Relaxed structures: Li2TlSbBr6

In Li2TlSbBr6, every Sb atom was replaced by P, As or Bi. Each began in the structure of Li2TlSbBr6, and the atoms and the lattice relaxed within its symmetry.

Li2TlSbBr6 (R-3), relaxed in LDA (VASP):
{"group": "R-3", "cell": {"a": 6.718, "c": 22.855}, "sites": [["Br", "18f", 0.0054, 0.3468, 0.4325], ["Li", "6c", 0, 0, 0.1672], ["Sb", "3b", 0, 0, 0.5], ["Tl", "3a", 0, 0, 0]]}

Li2TlSbBr6 (R-3), relaxed in GAM (VASP):
{"group": "R-3", "cell": {"a": 7.15, "c": 24.054}, "sites": [["Br", "18f", 0.002, 0.6635, 0.8993], ["Li", "6c", 0, 0, 0.1752], ["Sb", "3b", 0, 0, 0.5], ["Tl", "3a", 0, 0, 0]]}

Li2TlSbBr6 (R-3), relaxed in r2SCAN+rVV10+SOC (our DFT code):
{"group": "R-3", "cell": {"a": 6.872, "c": 23.262}, "sites": [["Br", "18f", 0.0032, 0.6755, 0.7662], ["Li", "6c", 0, 0, 0.1687], ["Sb", "3b", 0, 0, 0.5], ["Tl", "3a", 0, 0, 0]]}

Li2TlSbBr6 (R-3), relaxed in optB88-vdW (CP2K):
{"group": "R-3", "cell": {"a": 6.945, "c": 23.674}, "sites": [["Br", "18f", 0.0055, 0.3257, 0.7665], ["Li", "6c", 0, 0, 0.1682], ["Sb", "3b", 0, 0, 0.5], ["Tl", "3a", 0, 0, 0]]}

Li2TlPBr6 (R-3), relaxed in PBEsol (our DFT code):
{"group": "R-3", "cell": {"a": 6.596, "c": 22.917}, "sites": [["Br", "18f", 0.0018, 0.3179, 0.4355], ["Li", "6c", 0, 0, 0.1683], ["P", "3b", 0, 0, 0.5], ["Tl", "3a", 0, 0, 0]]}

Li2TlPBr6 (R-3), relaxed in LDA (VASP):
{"group": "R-3", "cell": {"a": 6.484, "c": 22.322}, "sites": [["Br", "18f", 0.0063, 0.3232, 0.434], ["Li", "6c", 0, 0, 0.1673], ["P", "3b", 0, 0, 0.5], ["Tl", "3a", 0, 0, 0]]}

Li2TlPBr6 (R-3), relaxed in GAM (VASP):
{"group": "R-3", "cell": {"a": 6.878, "c": 23.651}, "sites": [["Br", "18f", 0.0045, 0.3127, 0.4363], ["Li", "6c", 0, 0, 0.1725], ["P", "3b", 0, 0, 0.5], ["Tl", "3a", 0, 0, 0]]}

Li2TlPBr6 (R-3), relaxed in r2SCAN+rVV10+SOC (our DFT code):
{"group": "R-3", "cell": {"a": 6.634, "c": 22.738}, "sites": [["Br", "18f", 0.0067, 0.6862, 0.4344], ["Li", "6c", 0, 0, 0.1683], ["P", "3b", 0, 0, 0.5], ["Tl", "3a", 0, 0, 0]]}

Li2TlAsBr6 (R-3), relaxed in HSE06 (our DFT code):
{"group": "R-3", "cell": {"a": 6.778, "c": 23.808}, "sites": [["As", "3b", 0, 0, 0.5], ["Br", "18f", 0.0003, 0.678, 0.4369], ["Li", "6c", 0, 0, 0.1696], ["Tl", "3a", 0, 0, 0]]}

Li2TlAsBr6 (R-3), relaxed in LDA (VASP):
{"group": "R-3", "cell": {"a": 6.557, "c": 22.53}, "sites": [["As", "3b", 0, 0, 0.5], ["Br", "18f", 0.002, 0.3416, 0.1], ["Li", "6c", 0, 0, 0.1672], ["Tl", "3a", 0, 0, 0]]}

Li2TlAsBr6 (R-3), relaxed in GAM (VASP):
{"group": "R-3", "cell": {"a": 6.979, "c": 23.848}, "sites": [["As", "3b", 0, 0, 0.5], ["Br", "18f", 0.005, 0.6827, 0.4353], ["Li", "6c", 0, 0, 0.173], ["Tl", "3a", 0, 0, 0]]}

Li2TlAsBr6 (R-3), relaxed in r2SCAN+rVV10+SOC (our DFT code):
{"group": "R-3", "cell": {"a": 6.707, "c": 22.942}, "sites": [["As", "3b", 0, 0, 0.5], ["Br", "18f", 0.0056, 0.3455, 0.1004], ["Li", "6c", 0, 0, 0.1684], ["Tl", "3a", 0, 0, 0]]}

Li2TlBiBr6 (R-3), relaxed in PBEsol (our DFT code):
{"group": "R-3", "cell": {"a": 6.906, "c": 23.503}, "sites": [["Bi", "3b", 0, 0, 0.5], ["Br", "18f", 0.0012, 0.6544, 0.4337], ["Li", "6c", 0, 0, 0.1682], ["Tl", "3a", 0, 0, 0]]}

Li2TlBiBr6 (R-3), relaxed in r2SCAN (our DFT code):
{"group": "R-3", "cell": {"a": 7.002, "c": 23.858}, "sites": [["Bi", "3b", 0, 0, 0.5], ["Br", "18f", 0.0016, 0.344, 0.4342], ["Li", "6c", 0, 0, 0.1698], ["Tl", "3a", 0, 0, 0]]}

Li2TlBiBr6 (R-3), relaxed in LDA (VASP):
{"group": "R-3", "cell": {"a": 6.782, "c": 22.925}, "sites": [["Bi", "3b", 0, 0, 0.5], ["Br", "18f", 0.0054, 0.6527, 0.4323], ["Li", "6c", 0, 0, 0.1672], ["Tl", "3a", 0, 0, 0]]}

Li2TlBiBr6 (R-3), relaxed in GAM (VASP):
{"group": "R-3", "cell": {"a": 7.24, "c": 24.052}, "sites": [["Bi", "3b", 0, 0, 0.5], ["Br", "18f", 0.0021, 0.3275, 0.7667], ["Li", "6c", 0, 0, 0.1771], ["Tl", "3a", 0, 0, 0]]}

Li2TlBiBr6 (R-3), relaxed in r2SCAN+rVV10+SOC (our DFT code):
{"group": "R-3", "cell": {"a": 6.937, "c": 23.316}, "sites": [["Bi", "3b", 0, 0, 0.5], ["Br", "18f", 0.0055, 0.6576, 0.4325], ["Li", "6c", 0, 0, 0.1688], ["Tl", "3a", 0, 0, 0]]}

Li2TlBiBr6 (R-3), relaxed in optB88-vdW (CP2K):
{"group": "R-3", "cell": {"a": 7.013, "c": 23.72}, "sites": [["Bi", "3b", 0, 0, 0.5], ["Br", "18f", 0.0073, 0.656, 0.433], ["Li", "6c", 0, 0, 0.1686], ["Tl", "3a", 0, 0, 0]]}

Li2TlAsBr6 (R-3), held on the lattice of Li2TlSbBr6, relaxed in HSE06 (our DFT code):
{"group": "R-3", "cell": {"a": 6.955, "c": 24.081}, "sites": [["As", "3b", 0, 0, 0.5], ["Br", "18f", 0.0047, 0.6839, 0.5616], ["Li", "6c", 0, 0, 0.1713], ["Tl", "3a", 0, 0, 0]]}

Li2TlAsBr6 (R-3), held on the lattice of Li2TlSbBr6, relaxed in PBEsol (our DFT code):
{"group": "R-3", "cell": {"a": 6.841, "c": 23.436}, "sites": [["As", "3b", 0, 0, 0.5], ["Br", "18f", 0.0052, 0.6806, 0.5634], ["Li", "6c", 0, 0, 0.1699], ["Tl", "3a", 0, 0, 0]]}

Li2TlAsBr6 (R-3), held on the lattice of Li2TlSbBr6, relaxed in r2SCAN (our DFT code):
{"group": "R-3", "cell": {"a": 6.938, "c": 23.794}, "sites": [["As", "3b", 0, 0, 0.5], ["Br", "18f", 0.0034, 0.6816, 0.563], ["Li", "6c", 0, 0, 0.1709], ["Tl", "3a", 0, 0, 0]]}

Li2TlAsBr6 (R-3), held on the lattice of Li2TlSbBr6, relaxed in LDA (VASP):
{"group": "R-3", "cell": {"a": 6.718, "c": 22.856}, "sites": [["As", "3b", 0, 0, 0.5], ["Br", "18f", 0.0017, 0.3262, 0.5648], ["Li", "6c", 0, 0, 0.1693], ["Tl", "3a", 0, 0, 0]]}

Li2TlAsBr6 (R-3), held on the lattice of Li2TlSbBr6, relaxed in GAM (VASP):
{"group": "R-3", "cell": {"a": 7.149, "c": 24.049}, "sites": [["As", "3b", 0, 0, 0.5], ["Br", "18f", 0.0014, 0.6841, 0.4365], ["Li", "6c", 0, 0, 0.1759], ["Tl", "3a", 0, 0, 0]]}

Li2TlAsBr6 (R-3), held on the lattice of Li2TlSbBr6, relaxed in r2SCAN+rVV10+SOC (our DFT code):
{"group": "R-3", "cell": {"a": 6.872, "c": 23.265}, "sites": [["As", "3b", 0, 0, 0.5], ["Br", "18f", 0.0004, 0.6787, 0.4354], ["Li", "6c", 0, 0, 0.1705], ["Tl", "3a", 0, 0, 0]]}
